Relaxed structures: ZrTiZnGa

In ZrTiZnGa, a fraction x of the Ga atoms was replaced by Si. Every composition used one cell of 16 atoms with 4 of these sites, and the atoms and the lattice relaxed.

ZrTiZnGa (F222), relaxed in PBEsol (VASP) (doubtful: the k-mesh, or the interpolation on it, may be too coarse):
{"group": "F222", "cell": {"a": 5.83, "b": 5.861, "c": 7.716}, "sites": [["Ga", "4c", 0.25, 0.25, 0.25], ["Ti", "4b", 0, 0, 0.5], ["Zn", "4d", 0.25, 0.25, 0.75], ["Zr", "4a", 0, 0, 0]]}

ZrTiZnGa (F222), relaxed in r2SCAN (GPAW) (doubtful: the k-mesh, or the interpolation on it, may be too coarse):
{"group": "F222", "cell": {"a": 5.912, "b": 5.922, "c": 7.725}, "sites": [["Ga", "4c", 0.25, 0.25, 0.25], ["Ti", "4b", 0, 0, 0.5], ["Zn", "4d", 0.25, 0.25, 0.75], ["Zr", "4a", 0, 0, 0]]}

Zr2Ti2Zn2GaSi (C222), relaxed in PBEsol (VASP):
{"group": "C222", "cell": {"a": 5.797, "b": 7.723, "c": 5.788}, "sites": [["Ga", "2c", 0, 0.5, 0.5], ["Si", "2a", 0, 0, 0], ["Ti", "4k", 0.25, 0.25, 0.2477], ["Zn", "2b", 0, 0.5, 0], ["Zn", "2d", 0, 0, 0.5], ["Zr", "4k", 0.25, 0.25, 0.7517]]}

Zr2Ti2Zn2GaSi (C222), relaxed in r2SCAN (GPAW):
{"group": "C222", "cell": {"a": 5.852, "b": 7.773, "c": 5.838}, "sites": [["Ga", "2c", 0, 0.5, 0.5], ["Si", "2a", 0, 0, 0], ["Ti", "4k", 0.25, 0.25, 0.2475], ["Zn", "2b", 0, 0.5, 0], ["Zn", "2d", 0, 0, 0.5], ["Zr", "4k", 0.25, 0.25, 0.7518]]}

ZrTiZnSi (F222), relaxed in PBEsol (VASP) (doubtful: the k-mesh, or the interpolation on it, may be too coarse):
{"group": "F222", "cell": {"a": 5.738, "b": 5.745, "c": 7.736}, "sites": [["Si", "4c", 0.25, 0.25, 0.25], ["Ti", "4b", 0, 0, 0.5], ["Zn", "4d", 0.25, 0.25, 0.75], ["Zr", "4a", 0, 0, 0]]}
